Relaxed structures: Ge3SiO8

In Ge3SiO8, one Ge atom in 6 (site 1 of 3) was replaced by In, Sb or Bi. All runs used one cell of 24 atoms, in which the atoms and the lattice relaxed.

In substituting for Ge (site 1 of 3) in Ge3SiO8 (P2), 1 in 6, spin-polarized, relaxed in r2SCAN (VASP):
24
Lattice="-4.2651 0 -4.7513 4.3923 0 -4.8665 4.3287 -5.3292 -0.0576" pbc="T T T"
O 1.26 -1.986 -8.87
O -0.744 -0.52 -8.186
O 3.249 -3.288 -8.012
Ge 4.473 -4.518 -7.276
Ge 2.26 -1.807 -7.242
O 1.27 -3.288 -6.472
O 5.529 -3.341 -6.391
O 1.035 -0.657 -6.362
O 3.41 -4.837 -5.685
O 3.26 -1.986 -5.615
O -0.998 -2.053 -5.405
Ge 2.255 -3.542 -4.886
Si 4.392 -0.732 -4.866
Ge 6.529 -3.542 -4.847
Si 0.064 -0.817 -4.809
O 1.126 -2.053 -4.212
O 5.375 -4.837 -4.048
O 1.085 -4.705 -4.031
O 3.256 -3.341 -3.341
O -0.908 -0.657 -3.256
Ge 4.312 -4.518 -2.457
In 2.196 -1.704 -2.433
O 0.872 -0.52 -1.432
O 3.308 -4.705 -0.836

In substituting for Ge (site 1 of 3) in Ge3SiO8 (P2), 1 in 6, spin-polarized, relaxed in PBE (VASP):
24
Lattice="-4.316 0 -4.8042 4.4507 0 -4.9261 4.3833 -5.4015 -0.0609" pbc="T T T"
O 1.274 -2.01 -8.971
O -0.747 -0.522 -8.285
O 3.293 -3.331 -8.111
Ge 4.532 -4.582 -7.355
Ge 2.293 -1.83 -7.328
O 5.602 -3.382 -6.473
O 1.292 -3.331 -6.545
O 1.05 -0.667 -6.429
O 3.458 -4.909 -5.753
O 3.312 -2.01 -5.685
O -1.014 -2.079 -5.482
Ge 2.282 -3.589 -4.937
Ge 6.619 -3.589 -4.915
Si 0.067 -0.848 -4.865
Si 4.451 -0.731 -4.926
O 1.148 -2.079 -4.249
O 5.443 -4.909 -4.099
O 1.099 -4.775 -4.076
O 3.3 -3.382 -3.379
O -0.915 -0.667 -3.302
Ge 4.369 -4.582 -2.497
In 2.225 -1.721 -2.463
O 0.882 -0.522 -1.445
O 3.352 -4.775 -0.85

Sb substituting for Ge (site 1 of 3) in Ge3SiO8 (P2), 1 in 6, relaxed in r2SCAN (VASP):
24
Lattice="-4.2812 0 -4.7364 4.4349 0 -4.8751 4.358 -5.3193 -0.0693" pbc="T T T"
O 1.281 -1.998 -8.854
O 3.3 -3.279 -8.013
Ge 4.526 -4.501 -7.286
Ge 2.294 -1.787 -7.243
O 1.289 -3.279 -6.474
O 5.626 -3.305 -6.431
O 1.064 -0.637 -6.349
O 3.461 -4.805 -5.695
O 3.308 -1.998 -5.633
O -0.986 -2.05 -5.464
Ge 2.258 -3.534 -4.908
Si 4.435 -0.78 -4.875
Ge 6.612 -3.534 -4.842
Si 0.077 -0.821 -4.806
O 5.409 -4.805 -4.055
O 1.139 -2.05 -4.148
O 1.094 -4.716 -4.027
O 3.546 -0.534 -3.44
O 3.244 -3.305 -3.32
O -0.91 -0.637 -3.262
Ge 4.344 -4.501 -2.464
Sb 2.217 -1.726 -2.438
O 0.889 -0.534 -1.435
O 3.341 -4.716 -0.848

Sb substituting for Ge (site 1 of 3) in Ge3SiO8 (P2), 1 in 6, relaxed in PBE (VASP):
24
Lattice="-4.3312 0 -4.7861 4.4922 0 -4.9311 4.4117 -5.3987 -0.0725" pbc="T T T"
O 1.298 -2.025 -8.95
O 3.346 -3.325 -8.108
Ge 4.587 -4.571 -7.367
Ge 2.327 -1.809 -7.324
O 5.702 -3.35 -6.505
O 1.307 -3.325 -6.541
O 1.079 -0.64 -6.41
O 3.508 -4.882 -5.763
O 3.355 -2.025 -5.698
O -0.989 -2.071 -5.533
Ge 2.287 -3.595 -4.965
Ge 6.697 -3.595 -4.898
Si 0.081 -0.829 -4.859
Si 4.492 -0.791 -4.931
O 1.15 -2.071 -4.184
O 5.477 -4.882 -4.1
O 1.104 -4.796 -4.07
O 3.583 -0.544 -3.479
O 3.282 -3.35 -3.358
O -0.918 -0.64 -3.307
Ge 4.398 -4.571 -2.495
Sb 2.246 -1.757 -2.466
O 0.909 -0.544 -1.452
O 3.388 -4.796 -0.862

Bi substituting for Ge (site 1 of 3) in Ge3SiO8 (P2), 1 in 6, spin-polarized, relaxed in r2SCAN (VASP):
24
Lattice="-4.2878 0 -4.7385 4.4988 0 -4.9288 4.3933 -5.3464 -0.0952" pbc="T T T"
O 1.352 -1.999 -8.915
O -0.647 -0.475 -8.262
O 3.365 -3.303 -8.062
Ge 4.634 -4.519 -7.356
Ge 2.355 -1.798 -7.298
O 1.345 -3.303 -6.535
O 5.672 -3.354 -6.445
O 1.094 -0.656 -6.403
O 3.514 -4.863 -5.766
O 3.358 -1.999 -5.681
O -0.934 -2.092 -5.428
Ge 2.309 -3.565 -4.962
Ge 6.689 -3.565 -4.896
Si 4.499 -0.769 -4.929
Si 0.105 -0.831 -4.834
O 1.145 -2.092 -4.239
O 5.484 -4.863 -4.091
O 1.15 -4.721 -4.049
O 3.325 -3.354 -3.412
O -0.883 -0.656 -3.264
Ge 4.364 -4.519 -2.501
Bi 2.249 -1.663 -2.464
O 0.858 -0.475 -1.405
O 3.349 -4.721 -0.88

Bi substituting for Ge (site 1 of 3) in Ge3SiO8 (P2), 1 in 6, spin-polarized, relaxed in PBE (VASP):
24
Lattice="-4.3362 0 -4.7842 4.5671 0 -4.9923 4.4517 -5.4228 -0.104" pbc="T T T"
O 1.384 -2.024 -9.017
O -0.642 -0.482 -8.357
O 3.423 -3.349 -8.161
Ge 4.711 -4.587 -7.442
Ge 2.399 -1.82 -7.384
O 1.375 -3.349 -6.608
O 5.763 -3.395 -6.53
O 1.119 -0.659 -6.467
O 3.572 -4.941 -5.842
O 3.414 -2.024 -5.752
O -0.927 -2.119 -5.496
Ge 2.346 -3.627 -5.023
Ge 6.788 -3.627 -4.962
Si 4.567 -0.773 -4.992
Si 0.115 -0.843 -4.888
O 1.158 -2.119 -4.281
O 5.563 -4.941 -4.143
O 1.168 -4.794 -4.094
O 3.371 -3.395 -3.455
O -0.888 -0.659 -3.31
Ge 4.423 -4.587 -2.542
Bi 2.284 -1.685 -2.496
O 0.873 -0.482 -1.42
O 3.399 -4.794 -0.898
